Relaxed structures: AgCuAl

In AgCuAl, every Al atom was replaced by Ti, Ga or Ru. Each began in the structure of AgCuAl, and the atoms and the lattice relaxed within its symmetry.

AgCuAl (P3m1), relaxed in optB88-vdW (VASP):
{"group": "P3m1", "cell": {"a": 2.853, "c": 6.476}, "sites": [["Ag", "1c", "2/3", "1/3", 0.6701], ["Al", "1a", 0, 0, 0.3161], ["Cu", "1b", "1/3", "2/3", 0.0138]]}

AgCuAl (P3m1), relaxed in LDA (SIESTA):
{"group": "P3m1", "cell": {"a": 2.773, "c": 6.346}, "sites": [["Ag", "1c", "2/3", "1/3", 0.6723], ["Al", "1a", 0, 0, 0.3171], ["Cu", "1b", "1/3", "2/3", 0.0105]]}

AgCuTi (P3m1), relaxed in optB88-vdW (VASP):
{"group": "P3m1", "cell": {"a": 2.82, "c": 6.796}, "sites": [["Ag", "1c", "2/3", "1/3", 0.6756], ["Cu", "1b", "1/3", "2/3", 0.0055], ["Ti", "1a", 0, 0, 0.3188]]}

AgCuTi (P3m1), relaxed in r2SCAN (our DFT code):
{"group": "P3m1", "cell": {"a": 2.81, "c": 6.739}, "sites": [["Ag", "1c", "2/3", "1/3", 0.6772], ["Cu", "1b", "1/3", "2/3", 0.0048], ["Ti", "1a", 0, 0, 0.318]]}

AgCuGa (P3m1), relaxed in optB88-vdW (VASP):
{"group": "P3m1", "cell": {"a": 2.887, "c": 6.503}, "sites": [["Ag", "1c", "2/3", "1/3", 0.6758], ["Cu", "1b", "1/3", "2/3", 0.0098], ["Ga", "1a", 0, 0, 0.3143]]}

AgCuGa (P3m1), relaxed in r2SCAN (our DFT code):
{"group": "P3m1", "cell": {"a": 2.834, "c": 6.477}, "sites": [["Ag", "1c", "2/3", "1/3", 0.6749], ["Cu", "1b", "1/3", "2/3", 0.0107], ["Ga", "1a", 0, 0, 0.3144]]}

AgCuRu (P3m1), relaxed in optB88-vdW (VASP):
{"group": "P3m1", "cell": {"a": 2.717, "c": 6.808}, "sites": [["Ag", "1c", "2/3", "1/3", 0.6754], ["Cu", "1b", "1/3", "2/3", 0.008], ["Ru", "1a", 0, 0, 0.3166]]}

AgCuRu (P3m1), relaxed in r2SCAN (our DFT code):
{"group": "P3m1", "cell": {"a": 2.694, "c": 6.749}, "sites": [["Ag", "1c", "2/3", "1/3", 0.6761], ["Cu", "1b", "1/3", "2/3", 0.0084], ["Ru", "1a", 0, 0, 0.3155]]}

AgCuRu (P3m1), relaxed in LDA (SIESTA):
{"group": "P3m1", "cell": {"a": 2.663, "c": 6.611}, "sites": [["Ag", "1c", "2/3", "1/3", 0.6759], ["Cu", "1b", "1/3", "2/3", 0.007], ["Ru", "1a", 0, 0, 0.3171]]}

AgCuRu (P3m1), held on the lattice of AgCuAl, relaxed in optB88-vdW (VASP):
{"group": "P3m1", "cell": {"a": 2.853, "c": 6.477}, "sites": [["Ag", "1c", "2/3", "1/3", 0.6759], ["Cu", "1b", "1/3", "2/3", 0.0079], ["Ru", "1a", 0, 0, 0.3162]]}

AgCuRu (P3m1), held on the lattice of AgCuAl, relaxed in r2SCAN (our DFT code):
{"group": "P3m1", "cell": {"a": 2.813, "c": 6.462}, "sites": [["Ag", "1c", "2/3", "1/3", 0.6764], ["Cu", "1b", "1/3", "2/3", 0.0083], ["Ru", "1a", 0, 0, 0.3152]]}
